Relaxed structures: HfTaC2

A uniaxial stress strained HfTaC2 along [100]. Positive strain is tensile. Indices refer to the conventional cell of the ordered crystal (P2/m). On the cubic axes of the simpler crystal in which Hf and Ta aren't told apart, [100] is of the type <211>. The atoms and the rest of the lattice relaxed, so that the only stress is the imposed one.

HfTaC2 (P2/m), +1.2% uniaxial strain along [100], relaxed in PBE (GPAW):
{"group": "P2/m", "cell": {"a": 5.655, "b": 3.217, "c": 7.866, "beta": 90.27}, "sites": [["C", "1a", 0, 0, 0], ["C", "1e", 0.5, 0.5, 0], ["C", "2m", 0.3233, 0, 0.6689], ["C", "2n", 0.1569, 0.5, 0.3357], ["Hf", "1h", 0.5, 0.5, 0.5], ["Hf", "2m", 0.3326, 0, 0.1686], ["Ta", "1c", 0, 0, 0.5], ["Ta", "2n", 0.1659, 0.5, 0.8363]]}

HfTaC2 (P2/m), +2.4% uniaxial strain along [100], relaxed in PBE (GPAW):
{"group": "P2/m", "cell": {"a": 5.722, "b": 3.211, "c": 7.843, "beta": 90.34}, "sites": [["C", "1a", 0, 0, 0], ["C", "1e", 0.5, 0.5, 0], ["C", "2m", 0.323, 0, 0.6689], ["C", "2n", 0.1568, 0.5, 0.3357], ["Hf", "1h", 0.5, 0.5, 0.5], ["Hf", "2m", 0.3325, 0, 0.1683], ["Ta", "1c", 0, 0, 0.5], ["Ta", "2n", 0.1656, 0.5, 0.8359]]}

HfTaC2 (P2/m), +3.6% uniaxial strain along [100], relaxed in PBE (GPAW):
{"group": "P2/m", "cell": {"a": 5.789, "b": 3.204, "c": 7.819, "beta": 90.39}, "sites": [["C", "1a", 0, 0, 0], ["C", "1e", 0.5, 0.5, 0], ["C", "2m", 0.3228, 0, 0.6689], ["C", "2n", 0.1566, 0.5, 0.3357], ["Hf", "1h", 0.5, 0.5, 0.5], ["Hf", "2m", 0.3322, 0, 0.168], ["Ta", "1c", 0, 0, 0.5], ["Ta", "2n", 0.1652, 0.5, 0.8354]]}

HfTaC2 (P2/m), +3.6% uniaxial strain along [100], other dimensions held, relaxed in PBE (GPAW):
{"group": "P2/m", "cell": {"a": 5.789, "b": 3.225, "c": 7.89, "beta": 90.16}, "sites": [["C", "1a", 0, 0, 0], ["C", "1e", 0.5, 0.5, 0], ["C", "2m", 0.3227, 0, 0.6689], ["C", "2n", 0.1565, 0.5, 0.3357], ["Hf", "1h", 0.5, 0.5, 0.5], ["Hf", "2m", 0.3323, 0, 0.168], ["Ta", "1c", 0, 0, 0.5], ["Ta", "2n", 0.1651, 0.5, 0.8355]]}
